Relaxed structures: CaPtZnAl2

Films of CaPtZnAl2 with (100) faces were cut to different thicknesses. Each has the bulk's composition, and bare surfaces. The in-plane lattice was held at the bulk's, and all atoms relaxed.

CaPtZnAl2 (I4mm), relaxed in PBEsol:
{"group": "I4mm", "cell": {"a": 4.12, "c": 11.061}, "sites": [["Al", "4b", 0, 0.5, 0.2463], ["Ca", "2a", 0, 0, 0.9987], ["Pt", "2a", 0, 0, 0.6204], ["Zn", "2a", 0, 0, 0.3928]]}

CaPtZnAl2 (I4mm), relaxed in r2SCAN+rVV10:
{"group": "I4mm", "cell": {"a": 4.133, "c": 11.035}, "sites": [["Al", "4b", 0, 0.5, 0.2464], ["Ca", "2a", 0, 0, 0.9984], ["Pt", "2a", 0, 0, 0.621], ["Zn", "2a", 0, 0, 0.3923]]}

The (100) surface of CaPtZnAl2 (I4mm), 6.2 Å film, relaxed in r2SCAN:
15
Lattice="4.1498 0 0 0 11.0564 0 0 0 17.1204" pbc="T T F"
Zn 2.075 1.149 6.533
Al 0 8.393 6.503
Pt 2.075 9.677 6.539
Al 0 2.72 6.646
Ca 2.075 5.576 6.649
Al 2.075 2.831 8.56
Pt 0 4.285 8.56
Zn 0 6.802 8.56
Al 2.075 8.363 8.56
Ca 0 10.99 8.56
Al 0 2.72 10.475
Ca 2.075 5.576 10.471
Zn 2.075 1.149 10.587
Al 0 8.393 10.618
Pt 2.075 9.677 10.581

The (100) surface of CaPtZnAl2 (I4mm), 6.2 Å film, relaxed in PBEsol:
15
Lattice="4.1204 0 0 0 11.061 0 0 0 17.1204" pbc="T T F"
Zn 2.06 1.148 6.532
Al 0 8.393 6.498
Al 0 2.727 6.629
Pt 2.06 9.695 6.553
Ca 2.06 5.574 6.673
Al 2.06 2.826 8.56
Pt 0 4.288 8.56
Zn 0 6.8 8.56
Al 2.06 8.356 8.56
Ca 0 10.992 8.56
Ca 2.06 5.574 10.447
Al 0 2.727 10.492
Zn 2.06 1.148 10.588
Al 0 8.393 10.622
Pt 2.06 9.695 10.568

The (100) surface of CaPtZnAl2 (I4mm), 8.2 Å film, relaxed in r2SCAN:
20
Lattice="4.1498 0 0 0 11.0564 0 0 0 19.1806" pbc="T T F"
Zn 2.075 1.106 6.438
Al 0 2.725 6.487
Ca 2.075 5.644 6.64
Al 0 8.384 6.563
Pt 2.075 9.641 6.59
Pt 0 4.226 8.413
Al 2.075 2.804 8.522
Ca 0 11.036 8.54
Zn 0 6.749 8.617
Al 2.075 8.396 8.679
Al 0 2.868 10.502
Zn 2.075 1.22 10.563
Ca 2.075 5.508 10.641
Al 0 8.332 10.658
Pt 2.075 9.754 10.767
Ca 0 0.116 12.54
Al 2.075 2.856 12.618
Pt 0 4.113 12.59
Zn 0 6.634 12.742
Al 2.075 8.253 12.694

The (100) surface of CaPtZnAl2 (I4mm), 8.2 Å film, relaxed in PBEsol:
20
Lattice="4.1204 0 0 0 11.061 0 0 0 19.1806" pbc="T T F"
Zn 2.06 1.102 6.449
Al 0 2.736 6.48
Al 0 8.377 6.566
Pt 2.06 9.657 6.615
Ca 2.06 5.652 6.671
Pt 0 4.239 8.414
Al 2.06 2.803 8.514
Ca 0 11.03 8.541
Zn 0 6.748 8.635
Al 2.06 8.392 8.691
Zn 2.06 1.217 10.545
Al 0 2.861 10.49
Ca 2.06 5.5 10.64
Al 0 8.334 10.666
Pt 2.06 9.77 10.767
Ca 0 0.121 12.51
Al 2.06 2.847 12.615
Pt 0 4.126 12.566
Zn 0 6.632 12.732
Al 2.06 8.266 12.701

The (100) surface of CaPtZnAl2 (I4mm), 10.3 Å film, relaxed in r2SCAN:
25
Lattice="4.1498 0 0 0 11.0564 0 0 0 21.2408" pbc="T T F"
Zn 2.075 1.1 6.395
Al 0 2.75 6.452
Al 0 8.384 6.517
Pt 2.075 9.635 6.523
Ca 2.075 5.582 6.626
Pt 0 4.182 8.449
Ca 0 0.048 8.542
Al 2.075 2.789 8.545
Zn 0 6.719 8.571
Al 2.075 8.359 8.58
Zn 2.075 1.234 10.62
Al 0 2.897 10.62
Ca 2.075 5.531 10.62
Al 0 8.381 10.62
Pt 2.075 9.762 10.62
Ca 0 0.048 12.699
Al 2.075 2.789 12.696
Zn 0 6.719 12.67
Al 2.075 8.359 12.661
Pt 0 4.182 12.792
Ca 2.075 5.582 14.615
Al 0 8.384 14.724
Pt 2.075 9.635 14.718
Zn 2.075 1.1 14.846
Al 0 2.75 14.788

The (100) surface of CaPtZnAl2 (I4mm), 10.3 Å film, relaxed in PBEsol:
25
Lattice="4.1204 0 0 0 11.061 0 0 0 21.2408" pbc="T T F"
Zn 2.06 1.103 6.408
Al 0 2.762 6.451
Al 0 8.382 6.535
Pt 2.06 9.658 6.562
Ca 2.06 5.583 6.666
Ca 0 0.041 8.546
Al 2.06 2.781 8.55
Pt 0 4.193 8.458
Zn 0 6.714 8.597
Al 2.06 8.351 8.601
Zn 2.06 1.232 10.62
Al 0 2.897 10.62
Ca 2.06 5.519 10.62
Al 0 8.384 10.62
Pt 2.06 9.783 10.62
Zn 0 6.714 12.644
Al 2.06 8.351 12.64
Ca 0 0.041 12.695
Al 2.06 2.781 12.691
Pt 0 4.193 12.783
Ca 2.06 5.583 14.575
Al 0 8.382 14.706
Pt 2.06 9.658 14.679
Zn 2.06 1.103 14.833
Al 0 2.762 14.79

The (100) surface of CaPtZnAl2 (I4mm), 12.4 Å film, relaxed in r2SCAN:
30
Lattice="4.1498 0 0 0 11.0564 0 0 0 23.301" pbc="T T F"
Zn 2.075 1.091 6.438
Al 0 2.704 6.508
Al 0 8.383 6.524
Ca 2.075 5.607 6.642
Pt 2.075 9.636 6.575
Pt 0 4.202 8.442
Al 2.075 2.808 8.523
Zn 0 6.729 8.576
Al 2.075 8.347 8.627
Ca 0 11.054 8.561
Al 0 2.84 10.541
Zn 2.075 1.214 10.593
Ca 2.075 5.575 10.64
Al 0 8.372 10.653
Pt 2.075 9.74 10.674
Al 2.075 2.844 12.648
Pt 0 4.211 12.627
Ca 0 0.046 12.661
Zn 0 6.742 12.708
Al 2.075 8.368 12.76
Zn 2.075 1.201 14.725
Al 0 2.819 14.674
Ca 2.075 5.526 14.74
Al 0 8.337 14.778
Pt 2.075 9.731 14.859
Ca 0 0.079 16.659
Pt 0 4.108 16.726
Al 2.075 2.855 16.777
Al 2.075 8.232 16.793
Zn 0 6.619 16.863

The (100) surface of CaPtZnAl2 (I4mm), 12.4 Å film, relaxed in PBEsol:
30
Lattice="4.1204 0 0 0 11.061 0 0 0 23.301" pbc="T T F"
Zn 2.06 1.091 6.451
Al 0 2.716 6.506
Al 0 8.381 6.549
Pt 2.06 9.656 6.608
Ca 2.06 5.609 6.686
Al 2.06 2.801 8.536
Pt 0 4.21 8.454
Zn 0 6.726 8.607
Al 2.06 8.346 8.647
Ca 0 11.054 8.571
Zn 2.06 1.207 10.597
Al 0 2.841 10.55
Ca 2.06 5.572 10.648
Al 0 8.372 10.666
Pt 2.06 9.758 10.679
Al 2.06 2.841 12.635
Pt 0 4.227 12.622
Ca 0 0.041 12.653
Zn 0 6.737 12.704
Al 2.06 8.372 12.751
Zn 2.06 1.195 14.694
Al 0 2.815 14.654
Ca 2.06 5.524 14.73
Al 0 8.332 14.765
Pt 2.06 9.741 14.847
Ca 0 0.078 16.615
Pt 0 4.126 16.693
Al 2.06 2.85 16.752
Al 2.06 8.247 16.795
Zn 0 6.621 16.85

The (100) surface of CaPtZnAl2 (I4mm), 12.4 Å film, relaxed in r2SCAN+rVV10:
30
Lattice="4.1331 0 0 0 11.0356 0 0 0 23.301" pbc="T T F"
Zn 2.067 1.093 6.45
Al 0 2.711 6.509
Al 0 8.363 6.528
Ca 2.067 5.595 6.643
Pt 2.067 9.625 6.59
Al 2.067 2.798 8.532
Pt 0 4.197 8.456
Zn 0 6.716 8.584
Al 2.067 8.33 8.635
Ca 0 11.033 8.568
Al 0 2.829 10.547
Zn 2.067 1.208 10.596
Ca 2.067 5.562 10.641
Al 0 8.349 10.657
Pt 2.067 9.725 10.677
Al 2.067 2.831 12.644
Pt 0 4.207 12.624
Ca 0 0.044 12.66
Zn 0 6.726 12.705
Al 2.067 8.347 12.754
Zn 2.067 1.198 14.717
Al 0 2.812 14.666
Ca 2.067 5.515 14.733
Al 0 8.316 14.769
Pt 2.067 9.715 14.845
Ca 0 0.077 16.658
Pt 0 4.108 16.711
Al 2.067 2.845 16.773
Al 2.067 8.229 16.792
Zn 0 6.611 16.851
